Relaxed structures from a DFT study of O on Sb's site in AlSb (F-43m)

They can include metastable forms and reference structures, such as a clean host or a free molecule. Learned potentials proposed many of the starting structures, and made any amorphous part.

A periodic cell (Al27OSb26, charge -1), relaxed in r2SCAN+rVV10:
54
Lattice="9.2372 0 -9.2372 0 9.2372 -9.2372 9.2372 9.2372 0" pbc="T T T"
Al 15.353 15.381 -18.442
Al 11.559 11.869 -17.726
O 11.078 10.026 -17.241
Sb 13.678 13.765 -16.995
Sb 17.042 16.961 -16.939
Al 6.277 9.3 -15.4
Al 15.312 12.329 -15.442
Sb 13.706 10.689 -14.051
Sb 10.777 7.725 -13.968
Sb 7.839 10.957 -13.996
Sb 16.922 13.771 -13.851
Sb 13.941 17.006 -13.872
Sb 10.789 13.968 -13.841
Al 9.242 9.3 -12.435
Al 12.314 12.299 -12.419
Al 15.426 15.387 -12.352
Al 12.278 6.15 -12.274
Al 3.159 9.263 -12.286
Al 15.397 9.296 -12.313
Al 6.102 12.299 -12.262
Al 9.281 3.1 -12.238
Sb 7.706 7.771 -10.868
Sb 13.929 13.754 -10.851
Sb 13.861 7.721 -10.783
Sb 10.787 10.788 -10.823
Sb 7.673 13.862 -10.76
Sb 10.864 16.892 -10.783
Sb 10.824 4.541 -10.601
Sb 17.132 10.699 -10.624
Sb 4.412 10.878 -10.572
Al 9.227 6.236 -9.293
Al 6.124 9.264 -9.316
Al 9.232 12.296 -9.255
Al 12.381 15.274 -9.305
Al 6.261 3.065 -9.23
Al 12.325 9.273 -9.243
Al 0.453 9.235 -8.992
Sb 4.621 7.656 -7.786
Sb 7.684 4.737 -7.709
Sb 10.783 7.742 -7.699
Sb 7.666 10.779 -7.718
Sb 13.902 10.792 -7.705
Sb 10.793 13.821 -7.716
Al 2.827 9.235 -6.616
Al 9.533 3.261 -6.456
Al 3.097 3.064 -6.152
Al 12.374 6.224 -6.152
Al 9.247 9.287 -6.165
Al 6.123 6.205 -6.116
Al 9.221 15.321 -6.145
Sb 4.598 4.63 -4.591
Sb 7.695 7.751 -4.613
Sb 10.797 10.783 -4.587
Al 9.199 6.201 -3.046

A periodic cell (Al27OSb26, charge -3), relaxed in r2SCAN+rVV10:
54
Lattice="9.2372 0 -9.2372 0 9.2372 -9.2372 9.2372 9.2372 0" pbc="T T T"
Al 12.084 12.308 -18.051
Sb 13.892 13.87 -16.87
Sb 16.93 16.837 -16.923
O 11.059 11.662 -16.677
Al 11.423 9.801 -16.277
Al 9.682 12.293 -15.639
Al 6.261 9.237 -15.379
Al 9.23 6.118 -15.301
Al 15.332 12.221 -15.301
Al 12.395 15.448 -15.319
Sb 13.629 10.552 -14.084
Sb 10.821 7.841 -14.026
Sb 7.876 10.872 -13.986
Sb 16.955 13.741 -13.779
Sb 10.845 13.866 -13.826
Sb 13.94 16.997 -13.771
Al 12.224 6.201 -12.382
Al 9.256 9.215 -12.378
Al 15.361 9.354 -12.354
Al 12.412 12.222 -12.38
Al 6.197 6.101 -12.275
Al 6.128 12.239 -12.344
Al 9.251 2.987 -12.175
Al 3.092 9.232 -12.213
Sb 7.698 7.729 -10.77
Sb 13.847 7.694 -10.827
Sb 10.786 10.771 -10.789
Sb 13.932 13.742 -10.754
Sb 7.669 13.82 -10.807
Sb 10.788 16.829 -10.784
Sb 10.816 4.575 -10.683
Sb 17.1 10.556 -10.612
Sb 4.487 10.869 -10.598
Al 6.301 2.988 -9.221
Al 3.173 6.119 -9.242
Al 9.236 6.16 -9.232
Al 6.098 9.22 -9.211
Al 12.34 9.228 -9.242
Al 9.244 12.318 -9.236
Al 0.338 9.123 -8.904
Sb 10.807 7.696 -7.669
Sb 4.439 7.856 -7.651
Sb 7.692 10.776 -7.688
Sb 13.894 10.755 -7.676
Sb 10.787 13.857 -7.687
Sb 7.796 4.569 -7.648
Al 6.088 6.205 -6.247
Al 3.089 3.067 -6.147
Al 9.235 9.227 -6.136
Sb 4.615 4.636 -4.62
Sb 7.651 7.694 -4.628
Sb 10.798 10.754 -4.58
Al 9.214 6.136 -3.112
Al 6.131 6.143 -0.025

A periodic cell (Al27OSb26, charge -2, atomic moments summing to 0.3 μB), relaxed in r2SCAN+rVV10:
54
Lattice="9.2372 0 -9.2372 0 9.2372 -9.2372 9.2372 9.2372 0" pbc="T T T"
Al 12.079 12.309 -18.033
Sb 13.887 13.872 -16.855
Sb 16.923 16.824 -16.919
O 11.072 11.613 -16.652
Al 11.43 9.735 -16.275
Al 9.687 12.302 -15.639
Al 6.252 9.237 -15.385
Al 9.227 6.102 -15.315
Al 15.353 12.241 -15.302
Al 12.393 15.464 -15.32
Sb 13.659 10.6 -14.056
Sb 10.792 7.83 -14.028
Sb 7.869 10.863 -13.987
Sb 16.959 13.756 -13.774
Sb 10.858 13.87 -13.828
Sb 13.941 17.001 -13.771
Al 12.244 6.207 -12.379
Al 9.254 9.226 -12.37
Al 15.361 9.316 -12.353
Al 12.411 12.241 -12.36
Al 6.198 6.113 -12.275
Al 9.255 2.997 -12.187
Al 3.089 9.234 -12.222
Sb 7.697 7.739 -10.775
Sb 13.846 7.694 -10.815
Sb 10.792 10.772 -10.788
Sb 7.681 13.818 -10.794
Sb 13.937 13.756 -10.752
Sb 10.793 16.821 -10.79
Sb 10.807 4.586 -10.686
Sb 17.085 10.58 -10.627
Sb 4.488 10.861 -10.606
Al 6.287 2.996 -9.22
Al 3.16 6.103 -9.246
Al 9.234 6.181 -9.239
Al 6.106 9.23 -9.217
Al 12.336 9.233 -9.237
Al 9.247 12.302 -9.231
Al 0.309 9.089 -8.93
Sb 7.79 4.582 -7.667
Sb 10.805 7.701 -7.671
Sb 4.443 7.839 -7.68
Sb 7.69 10.774 -7.682
Sb 13.894 10.757 -7.679
Sb 10.786 13.846 -7.689
Al 6.094 6.208 -6.227
Al 12.323 12.295 -6.151
Al 9.24 9.232 -6.139
Sb 4.607 4.635 -4.628
Sb 7.662 7.694 -4.629
Sb 10.795 10.756 -4.579
Al 6.135 3.035 -3.102
Al 9.209 6.126 -3.113
Al 6.127 6.13 -0.03

A periodic cell (Al27OSb26, atomic moments summing to 0.3 μB), relaxed in r2SCAN+rVV10:
54
Lattice="9.2372 0 -9.2372 0 9.2372 -9.2372 9.2372 9.2372 0" pbc="T T T"
Al 12.04 11.828 -18.205
O 11.143 10.362 -17.313
Sb 13.726 13.725 -16.974
Sb 17.079 17.059 -16.945
Al 12.054 9.462 -15.876
Al 9.236 6.16 -15.392
Al 6.198 9.26 -15.404
Al 15.366 12.316 -15.409
Al 12.309 15.366 -15.408
Sb 10.787 7.821 -13.999
Sb 13.729 10.743 -14.005
Sb 16.945 13.827 -13.869
Sb 13.897 16.905 -13.91
Sb 7.635 10.836 -13.793
Sb 10.752 13.935 -13.779
Al 9.245 9.259 -12.356
Al 12.307 12.297 -12.357
Al 12.366 18.443 -12.359
Al 9.249 3.082 -12.287
Al 12.271 6.19 -12.295
Al 15.382 9.287 -12.306
Al 15.416 15.373 -12.339
Sb 7.753 7.664 -10.819
Sb 13.848 7.722 -10.766
Sb 10.771 10.786 -10.785
Sb 13.893 13.798 -10.816
Sb 4.562 10.745 -10.715
Sb 17.078 10.748 -10.651
Sb 7.684 13.891 -10.728
Sb 10.841 16.986 -10.724
Sb 10.814 4.49 -10.649
Al 6.205 9.204 -9.285
Al 12.362 15.343 -9.276
Al 6.197 3.063 -9.224
Al 9.251 6.128 -9.227
Al 15.377 6.187 -9.192
Al 12.303 9.252 -9.225
Al 9.24 12.319 -9.23
Al 0.471 9.459 -8.987
Sb 4.57 7.752 -7.757
Sb 7.627 4.692 -7.666
Sb 10.771 7.696 -7.691
Sb 7.691 10.773 -7.71
Sb 13.862 10.785 -7.693
Sb 10.789 13.864 -7.703
Al 3.078 3.082 -6.154
Al 9.244 9.257 -6.16
Al 6.076 6.254 -6.113
Al 9.126 3.225 -6.039
Sb 4.572 4.656 -4.598
Sb 7.687 7.748 -4.602
Sb 10.791 10.776 -4.607
Al 6.072 3.146 -2.99
Al 9.201 6.253 -2.992

A periodic cell (Al27OSb26, charge +1), relaxed in r2SCAN+rVV10:
54
Lattice="9.2372 0 -9.2372 0 9.2372 -9.2372 9.2372 9.2372 0" pbc="T T T"
Al 15.404 15.408 -18.415
O 10.755 10.789 -17.854
Sb 13.678 13.696 -17.085
Sb 17.112 17.122 -17.048
Al 15.352 12.375 -15.484
Sb 16.909 13.906 -13.955
Sb 13.895 16.923 -13.962
Sb 10.75 7.643 -13.802
Sb 7.657 10.75 -13.791
Sb 13.93 10.858 -13.794
Sb 10.854 13.938 -13.771
Al 18.441 12.385 -12.395
Al 15.412 15.427 -12.372
Al 12.377 18.449 -12.4
Al 9.277 9.264 -12.265
Al 6.124 12.35 -12.237
Al 12.323 12.316 -12.245
Sb 10.756 4.574 -10.766
Sb 7.698 7.707 -10.795
Sb 13.885 7.706 -10.753
Sb 4.568 10.755 -10.764
Sb 17.004 10.837 -10.777
Sb 13.892 13.905 -10.79
Sb 10.83 17.021 -10.772
Sb 10.796 10.787 -10.719
Sb 7.706 13.885 -10.739
Al 9.269 6.19 -9.268
Al 6.186 9.274 -9.261
Al 15.382 12.3 -9.271
Al 12.289 15.388 -9.27
Al 9.604 0.381 -9.232
Al 11.926 2.694 -9.234
Al 12.341 9.228 -9.211
Al 9.236 12.33 -9.211
Sb 7.677 4.651 -7.76
Sb 4.651 7.674 -7.757
Sb 10.781 7.702 -7.691
Sb 7.696 10.789 -7.687
Sb 13.867 10.798 -7.694
Sb 10.793 13.868 -7.694
Al 3.084 3.086 -6.153
Al 12.356 6.12 -6.238
Al 15.453 9.237 -6.236
Al 9.263 9.266 -6.161
Al 9.221 15.447 -6.241
Al 6.176 6.17 -6.124
Al 8.947 3.421 -5.817
Al 3.417 8.938 -5.82
Sb 4.629 4.622 -4.611
Sb 7.725 7.726 -4.619
Sb 10.788 10.799 -4.612
Al 3.117 6.116 -3.008
Al 9.235 6.232 -3.007
Al 6.224 9.237 -3.022

A periodic cell (Al27OSb26, charge +1), relaxed in r2SCAN+rVV10:
54
Lattice="9.2372 0 -9.2372 0 9.2372 -9.2372 9.2372 9.2372 0" pbc="T T T"
Al 9.294 9.621 -18.111
O 9.942 10.732 -16.906
Sb 13.957 13.926 -16.888
Sb 16.965 17.024 -16.908
Al 9.272 11.913 -15.792
Sb 10.676 13.695 -14.037
Sb 10.743 7.698 -13.859
Sb 7.72 10.743 -13.93
Sb 13.942 10.847 -13.807
Sb 16.952 13.901 -13.842
Sb 13.772 16.916 -13.834
Al 6.257 12.35 -12.377
Al 12.265 12.36 -12.365
Al 9.227 9.271 -12.307
Al 9.32 15.407 -12.323
Al 15.368 15.42 -12.321
Sb 10.761 4.662 -10.821
Sb 7.701 7.703 -10.791
Sb 13.883 7.73 -10.775
Sb 4.705 10.753 -10.835
Sb 10.8 10.784 -10.792
Sb 7.753 13.884 -10.788
Sb 13.789 13.902 -10.815
Sb 16.982 10.843 -10.712
Sb 10.71 17.12 -10.616
Al 9.279 12.331 -9.252
Al 15.345 12.379 -9.284
Al 12.272 15.447 -9.262
Al 9.238 6.184 -9.23
Al 6.227 9.262 -9.218
Al 12.336 9.264 -9.235
Sb 7.749 4.561 -7.741
Sb 4.695 7.656 -7.733
Sb 10.803 7.704 -7.716
Sb 7.766 10.787 -7.696
Sb 13.875 10.8 -7.705
Sb 10.799 13.874 -7.702
Al 3.102 3.092 -6.172
Al 9.284 9.232 -6.156
Al 6.248 12.319 -6.167
Al 9.227 15.398 -6.203
Al 6.266 6.115 -6.144
Al 12.262 6.12 -6.148
Al 15.326 9.204 -6.127
Al 3.402 8.984 -5.878
Sb 4.653 4.63 -4.635
Sb 7.751 7.709 -4.607
Sb 10.798 10.802 -4.628
Al 3.137 6.191 -3.102
Al 9.239 12.312 -3.104
Al 6.255 9.245 -3.022
Al 12.268 9.245 -3.048
Al 3.432 3.406 -0.303
Al 6.252 6.236 -0.022

A periodic cell (Al27OSb26, atomic moments summing to 0.3 μB), relaxed in r2SCAN+rVV10:
54
Lattice="9.2372 0 -9.2372 0 9.2372 -9.2372 9.2372 9.2372 0" pbc="T T T"
Al 15.399 15.39 -18.418
Al 11.809 12.029 -18.23
O 10.336 11.149 -17.349
Sb 13.695 13.733 -16.991
Sb 17.032 17.093 -16.948
Al 9.453 12.026 -15.878
Al 9.23 6.206 -15.416
Al 15.347 12.332 -15.425
Sb 7.792 10.807 -13.982
Sb 10.688 13.735 -13.994
Sb 16.878 13.914 -13.91
Sb 13.797 16.945 -13.885
Sb 10.789 7.64 -13.78
Sb 13.925 10.8 -13.757
Al 18.419 12.378 -12.359
Al 9.223 9.264 -12.336
Al 6.169 12.273 -12.283
Al 12.257 12.335 -12.342
Al 9.262 15.391 -12.293
Al 15.345 15.433 -12.34
Al 15.464 9.218 -12.22
Sb 7.636 7.757 -10.809
Sb 10.762 10.78 -10.772
Sb 7.695 13.859 -10.755
Sb 13.774 13.913 -10.81
Sb 10.721 4.571 -10.714
Sb 13.864 7.699 -10.725
Sb 4.466 10.813 -10.658
Sb 16.951 10.864 -10.726
Sb 10.727 17.093 -10.655
Al 9.174 6.201 -9.272
Al 15.319 12.379 -9.263
Al 3.027 6.207 -9.225
Al 12.292 9.243 -9.217
Al 6.109 9.269 -9.225
Al 9.232 12.314 -9.218
Al 9.433 0.48 -9.012
Sb 7.729 4.572 -7.726
Sb 4.661 7.642 -7.664
Sb 10.744 7.692 -7.7
Sb 7.678 10.78 -7.685
Sb 13.841 10.795 -7.697
Sb 10.767 13.87 -7.683
Al 12.28 6.112 -6.166
Al 9.232 9.245 -6.15
Al 6.146 0.01 -6.144
Al 3.066 3.083 -6.145
Al 6.222 6.084 -6.096
Al 3.277 9.075 -5.932
Sb 4.627 4.583 -4.579
Sb 7.715 7.697 -4.588
Sb 10.75 10.799 -4.603
Al 3.064 0.01 -3.061
Al 3.116 6.085 -2.978

A periodic cell (Al27OSb26, atomic moments summing to 0.3 μB), relaxed in r2SCAN+rVV10:
54
Lattice="9.2372 0 -9.2372 0 9.2372 -9.2372 9.2372 9.2372 0" pbc="T T T"
Al 9.633 9.303 -18.09
O 10.793 9.947 -16.931
Sb 13.906 13.926 -16.901
Sb 17.018 16.992 -16.89
Al 11.951 9.31 -15.767
Al 6.185 9.264 -15.385
Al 15.352 12.282 -15.367
Al 18.45 15.357 -15.343
Sb 13.705 10.675 -14.014
Sb 10.756 7.754 -13.912
Sb 7.728 10.835 -13.866
Sb 16.923 13.793 -13.819
Sb 10.819 13.93 -13.812
Sb 13.893 16.972 -13.828
Al 12.353 12.285 -12.369
Al 6.175 6.146 -12.31
Al 12.337 6.256 -12.348
Al 3.094 9.258 -12.298
Al 9.25 9.266 -12.322
Al 15.419 9.32 -12.301
Al 9.244 3.053 -12.249
Sb 10.777 4.695 -10.802
Sb 7.692 7.738 -10.792
Sb 13.882 7.759 -10.772
Sb 4.613 10.832 -10.757
Sb 10.789 10.811 -10.784
Sb 13.903 13.793 -10.798
Sb 7.725 13.909 -10.757
Sb 10.833 16.983 -10.702
Sb 17.126 10.695 -10.597
Al 12.358 3.217 -9.251
Al 12.381 15.355 -9.267
Al 6.235 3.05 -9.243
Al 9.246 6.226 -9.24
Al 15.454 6.251 -9.226
Al 6.163 9.267 -9.235
Al 12.333 9.285 -9.232
Al 9.257 12.342 -9.229
Sb 7.687 4.691 -7.711
Sb 10.793 7.747 -7.691
Sb 4.576 7.755 -7.725
Sb 7.701 10.811 -7.695
Sb 13.884 10.81 -7.686
Sb 10.793 13.887 -7.691
Al 3.09 3.104 -6.154
Al 9.252 9.284 -6.152
Al 9.237 3.215 -6.126
Al 12.34 6.224 -6.143
Al 6.137 6.252 -6.147
Sb 4.618 4.674 -4.628
Sb 7.711 7.758 -4.603
Sb 10.797 10.808 -4.6
Al 6.17 3.167 -3.073
Al 9.254 6.251 -3.029

A periodic cell (Al27OSb26, charge -1), relaxed in r2SCAN+rVV10:
54
Lattice="9.2372 0 -9.2372 0 9.2372 -9.2372 9.2372 9.2372 0" pbc="T T T"
Al 15.422 15.375 -18.421
Al 11.856 11.957 -18.246
O 10.31 11.134 -17.515
Sb 13.729 13.7 -17.004
Sb 17.06 17.077 -16.963
Al 9.623 11.862 -15.875
Al 9.275 6.223 -15.394
Al 6.19 9.234 -15.374
Al 12.234 9.425 -15.39
Al 15.37 12.311 -15.402
Al 12.316 15.309 -15.397
Sb 7.83 10.789 -13.959
Sb 10.724 13.698 -13.978
Sb 16.924 13.898 -13.911
Sb 13.845 16.91 -13.886
Sb 10.846 7.701 -13.82
Sb 13.922 10.757 -13.788
Al 9.224 3.126 -12.35
Al 3.106 9.224 -12.31
Al 9.243 9.218 -12.319
Al 6.198 12.267 -12.294
Al 12.327 12.323 -12.33
Al 9.304 15.369 -12.3
Al 15.391 15.402 -12.324
Sb 7.683 7.699 -10.765
Sb 10.797 10.763 -10.774
Sb 16.952 10.828 -10.775
Sb 7.728 13.845 -10.754
Sb 13.827 13.897 -10.77
Sb 10.79 4.549 -10.723
Sb 13.89 7.676 -10.743
Sb 4.524 10.781 -10.674
Sb 10.768 17.059 -10.676
Al 6.16 3.126 -9.241
Al 9.223 6.126 -9.239
Al 3.095 6.227 -9.197
Al 6.134 9.223 -9.207
Al 12.332 9.227 -9.221
Al 9.27 12.3 -9.214
Al 9.438 0.44 -9.088
Sb 7.82 4.493 -7.652
Sb 10.79 7.668 -7.698
Sb 7.709 10.765 -7.683
Sb 13.88 10.78 -7.694
Sb 10.798 13.874 -7.683
Sb 4.614 7.735 -7.593
Al 3.097 3.076 -6.151
Al 9.263 9.221 -6.153
Al 6.227 6.096 -6.141
Sb 4.659 4.586 -4.593
Sb 7.743 7.669 -4.596
Sb 10.787 10.781 -4.61
Al 3.119 6.105 -3.029
Al 6.221 9.204 -3.03

A periodic cell (Al27OSb26, charge -3), relaxed in r2SCAN+rVV10:
54
Lattice="9.2372 0 -9.2372 0 9.2372 -9.2372 9.2372 9.2372 0" pbc="T T T"
Al 15.402 15.425 -18.41
Al 9.689 10.013 -17.925
Sb 13.783 13.714 -16.999
Sb 17.029 17.065 -16.995
Al 11.77 10.037 -15.828
Al 9.461 11.574 -15.616
Al 9.204 6.242 -15.371
Al 15.362 12.291 -15.358
Al 12.226 15.207 -15.394
Al 15.358 18.372 -15.39
Sb 10.829 7.838 -13.966
Sb 13.734 10.735 -13.934
Sb 10.601 13.691 -13.921
Sb 16.94 13.851 -13.862
Sb 13.789 16.795 -13.894
Sb 7.668 10.675 -13.84
Al 12.286 12.329 -12.353
Al 12.258 6.195 -12.334
Al 9.221 9.14 -12.292
Al 15.395 9.328 -12.315
Al 18.433 12.286 -12.287
Al 15.371 15.339 -12.296
Al 9.318 15.473 -12.269
Al 12.312 18.397 -12.33
Sb 4.764 10.701 -10.923
Sb 13.857 7.703 -10.779
Sb 10.744 10.765 -10.774
Sb 7.715 13.911 -10.767
Sb 10.847 4.474 -10.719
Sb 7.736 7.557 -10.717
Sb 17.006 10.733 -10.661
Sb 13.805 13.844 -10.737
Sb 10.713 17.14 -10.613
Al 3.121 11.939 -9.27
Al 6.182 3.09 -9.22
Al 9.243 5.97 -9.164
Al 3.083 6.267 -9.23
Al 6.178 9.159 -9.236
Al 12.296 9.22 -9.228
Al 9.238 12.335 -9.22
O 2.308 10.56 -8.438
Sb 10.765 7.633 -7.692
Sb 7.695 10.765 -7.695
Sb 13.843 10.763 -7.676
Sb 10.766 13.915 -7.686
Sb 4.475 7.899 -7.626
Sb 7.769 4.447 -7.547
Al 6.126 6.221 -6.229
Al 12.299 12.333 -6.161
Al 9.228 9.202 -6.149
Sb 4.609 4.666 -4.636
Sb 7.673 7.695 -4.588
Sb 10.776 10.765 -4.617
Al 6.233 3.14 -3.149

A periodic cell (Al27OSb26, charge -1), relaxed in r2SCAN+rVV10:
54
Lattice="9.2372 0 -9.2372 0 9.2372 -9.2372 9.2372 9.2372 0" pbc="T T T"
Al 15.414 15.429 -18.422
O 10.754 10.812 -18.078
Sb 13.685 13.699 -17.092
Sb 17.129 17.14 -17.036
Al 9.243 6.265 -15.405
Al 6.261 9.253 -15.4
Al 15.311 12.354 -15.435
Al 12.337 15.307 -15.424
Al 11.841 9.739 -15.301
Al 9.77 11.805 -15.303
Sb 16.886 13.922 -13.946
Sb 13.915 16.888 -13.949
Sb 10.749 7.766 -13.779
Sb 7.766 10.756 -13.777
Sb 13.827 10.831 -13.815
Sb 10.815 13.821 -13.806
Al 18.428 12.377 -12.413
Al 6.17 6.175 -12.294
Al 12.34 6.194 -12.31
Al 15.392 9.254 -12.328
Al 9.191 9.19 -12.154
Al 12.385 12.383 -12.193
Sb 10.744 4.629 -10.836
Sb 13.877 7.722 -10.753
Sb 4.617 10.745 -10.839
Sb 16.945 10.83 -10.831
Sb 10.828 16.959 -10.829
Sb 10.797 10.796 -10.718
Sb 7.712 13.887 -10.741
Sb 7.652 7.643 -10.625
Sb 13.928 13.917 -10.65
Al 6.272 3.111 -9.165
Al 9.242 6.064 -9.159
Al 3.108 6.259 -9.181
Al 6.075 9.245 -9.172
Al 12.341 9.249 -9.19
Al 9.252 12.341 -9.194
Sb 10.793 7.678 -7.679
Sb 7.674 10.8 -7.687
Sb 13.907 10.795 -7.671
Sb 10.79 13.914 -7.675
Sb 7.937 4.405 -7.511
Sb 4.42 7.92 -7.546
Al 3.095 3.101 -6.162
Al 6.167 6.168 -6.201
Al 9.24 9.247 -6.173
Sb 4.636 4.648 -4.622
Sb 7.696 7.708 -4.633
Sb 10.784 10.793 -4.641
Al 12.373 9.193 -3.186
Al 6.186 3.117 -3.07
Al 9.237 6.168 -3.083
Al 2.718 2.727 -0.154
Al 0.354 0.368 -0.137

A periodic cell (Al64OSb63, charge +1), relaxed in r2SCAN+rVV10:
128
Lattice="-12.3163 0 12.3163 0 12.3163 12.3163 -12.3163 12.3163 0" pbc="T T T"
Al -6.158 3.083 3.078
Al -9.236 6.158 3.077
Al -3.089 6.173 3.11
Al -6.142 9.225 3.111
Al -0.281 3.376 3.367
Al -8.945 12.035 3.366
Sb -4.622 4.616 4.632
Sb -7.698 7.69 4.631
Sb -10.816 10.741 4.657
Sb -13.883 13.816 4.662
Al -6.157 6.155 6.182
Al -9.215 9.207 6.208
Al -3.076 9.241 6.18
Al -12.296 12.329 6.215
Al -6.126 12.302 6.209
Al -15.42 15.414 6.211
Al -9.244 15.387 6.219
Al -12.332 18.511 6.214
Sb -7.707 4.61 7.701
Sb -10.784 7.671 7.717
Sb -4.616 7.7 7.712
Sb -13.862 10.77 7.694
Sb -7.686 10.768 7.733
Sb -16.96 13.847 7.721
Sb -10.771 13.859 7.748
Sb -13.865 16.949 7.737
Al -12.316 9.237 9.238
Al -15.393 12.313 9.241
Al -6.197 3.076 9.27
Al -9.241 6.118 9.267
Al -6.141 9.221 9.275
Al -9.223 12.307 9.271
Al -12.323 15.407 9.269
Al -15.412 18.492 9.281
Sb -10.8 4.564 10.783
Sb -13.868 7.699 10.765
Sb -7.708 7.677 10.788
Sb -16.938 10.768 10.768
Sb -10.782 10.772 10.784
Sb -4.596 10.789 10.787
Sb -20.074 13.835 10.784
Sb -13.861 13.853 10.784
Sb -7.688 13.866 10.786
Sb -16.96 16.928 10.793
Sb -10.768 16.945 10.787
Sb -13.846 20.041 10.79
Al -18.474 6.163 12.316
Al -12.293 6.173 12.28
Al -15.396 9.238 12.315
Al -9.237 9.232 12.316
Al -18.463 12.343 12.281
Al -12.316 12.317 12.322
Al -6.152 12.315 12.316
Al -24.256 12.699 12.326
Al -21.945 15.008 12.324
Al -15.402 15.396 12.316
Al -9.235 15.397 12.323
Al -3.093 15.37 12.279
Al -18.564 18.391 12.342
Al -12.318 18.481 12.315
Al -9.267 21.544 12.28
Al -15.31 21.642 12.342
O -23.106 13.863 12.947
Sb -13.885 4.648 13.799
Sb -19.985 10.748 13.802
Sb -7.696 10.776 13.846
Sb -20.225 16.731 13.761
Sb -13.859 16.939 13.847
Sb -16.935 20.018 13.81
Sb -13.649 23.305 13.77
Sb -16.933 7.7 13.861
Sb -10.784 7.697 13.853
Sb -13.861 10.775 13.854
Sb -16.94 13.854 13.853
Sb -10.775 13.859 13.855
Sb -4.617 13.865 13.854
Sb -7.692 16.943 13.854
Sb -10.771 20.018 13.852
Al -9.217 6.129 15.329
Al -3.045 12.305 15.331
Al -18.507 15.425 15.325
Al -12.336 21.586 15.327
Al -12.314 9.244 15.393
Al -6.145 9.229 15.367
Al -15.393 12.32 15.391
Al -9.232 12.315 15.385
Al -12.318 15.401 15.384
Al -15.407 18.488 15.366
Sb -13.849 7.709 16.946
Sb -16.925 10.785 16.946
Sb -10.777 10.783 16.925
Sb -13.855 13.86 16.923
Sb -7.698 13.861 16.924
Sb -16.961 16.939 16.887
Sb -10.774 16.937 16.924
Sb -20.015 19.993 16.886
Sb -13.854 20.043 16.886
Sb -16.907 23.099 16.885
Sb -19.974 13.907 16.976
Sb -23.044 16.979 16.985
Al -9.233 9.219 18.431
Al -6.134 12.318 18.431
Al -15.418 15.402 18.43
Al -18.475 18.479 18.444
Al -12.317 18.499 18.431
Al -15.391 21.56 18.442
Al -12.313 12.325 18.468
Al -9.242 15.392 18.468
Sb -13.883 16.965 19.944
Sb -19.987 23.071 19.945
Sb -13.846 10.789 20.017
Sb -16.906 13.873 20.036
Sb -10.778 13.861 20.009
Sb -19.999 16.952 20.016
Sb -23.075 20.046 20.039
Sb -16.933 20.021 19.982
Al -12.354 15.436 21.492
Al -15.397 18.482 21.522
Al -18.47 21.555 21.524
Al -21.516 24.599 21.49
Al -12.31 9.279 21.584
Al -15.357 12.324 21.582
Al -18.469 15.402 21.56
Al -21.547 18.479 21.562
Sb -13.799 13.882 23.096
Sb -16.928 16.955 23.085
Sb -19.999 20.026 23.086
Sb -23.07 23.157 23.097
